Relaxed structures: Ca2ScO3

The outermost plane of Ca on both faces of a (001) film of Ca2ScO3 was replaced by Mg or Sr. The film has 12 atoms in its cell. They relaxed, at the in-plane lattice that an earlier step gave it.

A (001) film of Ca2ScO3, about 10 Å thick ({110} on the underlying cubic axes), relaxed in PBEsol:
12
Lattice="3.2486 0 0 0 4.6328 0 0 0 21.2438" pbc="T T F"
Ca 0 0 6.346
O 0 2.316 6.895
O 1.624 0 8.091
Sc 1.624 2.316 8.106
O 0 2.316 9.698
Ca 0 0 9.775
O 1.624 0 11.546
Ca 1.624 2.316 11.469
Sc 0 0 13.138
O 0 2.316 13.153
O 1.624 0 14.349
Ca 1.624 2.316 14.898

A (001) film of Ca2ScO3, about 10 Å thick ({110} on the underlying cubic axes), relaxed in r2SCAN:
12
Lattice="3.2486 0 0 0 4.6328 0 0 0 21.2438" pbc="T T F"
Ca 0 0 6.269
O 0 2.316 6.874
O 1.624 0 8.076
Sc 1.624 2.316 8.077
O 0 2.316 9.696
Ca 0 0 9.757
O 1.624 0 11.548
Ca 1.624 2.316 11.487
Sc 0 0 13.167
O 0 2.316 13.168
O 1.624 0 14.37
Ca 1.624 2.316 14.975

A (001) film of Ca2ScO3, about 10 Å thick ({110} on the underlying cubic axes), with Mg for the outermost Ca, relaxed in PBEsol:
12
Lattice="3.2486 0 0 0 4.6328 0 0 0 21.5506" pbc="T T F"
Mg 0 0 6.732
O 0 2.316 7.082
O 1.624 0 8.203
Sc 1.624 2.316 8.228
Ca 0 0 9.936
O 0 2.316 9.877
Ca 1.624 2.316 11.614
O 1.624 0 11.673
Sc 0 0 13.323
O 0 2.316 13.348
O 1.624 0 14.469
Mg 1.624 2.316 14.819

A (001) film of Ca2ScO3, about 10 Å thick ({110} on the underlying cubic axes), with Mg for the outermost Ca, relaxed in r2SCAN:
12
Lattice="3.2486 0 0 0 4.6328 0 0 0 21.5506" pbc="T T F"
Mg 0 0 6.676
O 0 2.316 7.065
O 1.624 0 8.18
Sc 1.624 2.316 8.202
Ca 0 0 9.919
O 0 2.316 9.873
Ca 1.624 2.316 11.631
O 1.624 0 11.678
Sc 0 0 13.349
O 0 2.316 13.371
O 1.624 0 14.485
Mg 1.624 2.316 14.875

A (001) film of Ca2ScO3, about 10 Å thick ({110} on the underlying cubic axes), with Sr for the outermost Ca, relaxed in PBEsol:
12
Lattice="3.2486 0 0 0 4.6328 0 0 0 21.5506" pbc="T T F"
Sr 0 0 6.286
O 0 2.316 7.055
O 1.624 0 8.265
Sc 1.624 2.316 8.271
Ca 0 0 9.909
O 0 2.316 9.852
Ca 1.624 2.316 11.641
O 1.624 0 11.698
Sc 0 0 13.28
O 0 2.316 13.286
O 1.624 0 14.496
Sr 1.624 2.316 15.265

A (001) film of Ca2ScO3, about 10 Å thick ({110} on the underlying cubic axes), with Sr for the outermost Ca, relaxed in r2SCAN:
12
Lattice="3.2486 0 0 0 4.6328 0 0 0 21.5506" pbc="T T F"
Sr 0 0 6.209
O 0 2.316 7.03
O 1.624 0 8.247
Sc 1.624 2.316 8.245
O 0 2.316 9.846
Ca 0 0 9.895
O 1.624 0 11.705
Ca 1.624 2.316 11.656
Sc 0 0 13.306
O 0 2.316 13.303
O 1.624 0 14.521
Sr 1.624 2.316 15.342
